Crystal record: In2SnS5 (P1)

This crystal was derived from In2SnSe5 (P1) by replacing Se by S.

How was it computed?
HSE06: hybrid DFT (our DFT code), gave the structure
r2SCAN: meta-GGA DFT (our DFT code), relaxed for itself
PET-MAD-S 1.6: machine-learned potential, relaxed for itself
mBJ: DFT with a model potential (VASP), at the HSE06 geometry

Computing times, on virtual CPUs of a shared AMD EPYC server
Method | k-points | One run
HSE06 (our DFT code) | 3×3×3 | 92 s on 1 CPU
r2SCAN (our DFT code) | 4×4×4 | 83 s on 1 CPU
mBJ (VASP) | 4×4×4 | not given
v2-sregTM (VASP) | 4×4×4 | not given
HISS (our DFT code) | 3×3×3 | 1.8 min on 1 CPU
PET-MAD-S 1.6 | n/a | under 1 s on 1 CPU
One run is the wall time to compute the 8-atom cell from scratch, at fixed geometry with those k-points, plus any analysis of its bands, orbitals and charges, which differs between methods. Semilocal runs correct the energies, forces and stresses of HSE06 (our DFT code) and HISS (our DFT code) for a coarse k-mesh, and a single run's time leaves them out.

The formation energy's elemental references include the S8 molecule. The HSE06 k-mesh is coarse, which can put its gap about 0.05 eV off.

Where are the atoms?
Triclinic, P1 (No. 1), with a = 6.391 Å, b = 6.542 Å, c = 6.862 Å, α = 68.6°, β = 71.1°, γ = 71.0°
S (0.028, 0.641, 0.918), (0.208, 0.833, 0.284), (0.247, 0.217, 0.681), (0.605, 0.188, 0.135), (0.649, 0.631, 0.520)
In (0.989, 0.001, 0.004), (0.434, 0.400, 0.840)
Sn (0.998, 0.601, 0.584)

In has 4 S at 2.37 to 2.61 Å; Sn has 4 S at 2.34 to 2.48 Å.

What is known of its stability?
At 0 K, HSE06 finds no imaginary vibration at the zone centre.

What does the calculation predict?
Property | HSE06 | r2SCAN | PET-MAD-S 1.6 | mBJ
Band gap (eV) | 2.50 | 1.84 | n/a | 2.44
Formation energy (eV/atom) | −0.487 | −0.550 | −0.559 | n/a
Volume per atom (Å³) | 30.71 | 29.93 | 29.65 | n/a
Bulk modulus (GPa) | n/a | n/a | 18 | n/a
Harmonic-mean electron mass (m_e) | n/a | 0.302 | n/a | 0.469
Harmonic-mean hole mass (m_e) | n/a | 0.90 | n/a | 1.44

In HSE06 the gap is direct. Local-orbital LDA in the program CP2K disagrees on the volume per atom, giving 27.05 Å³.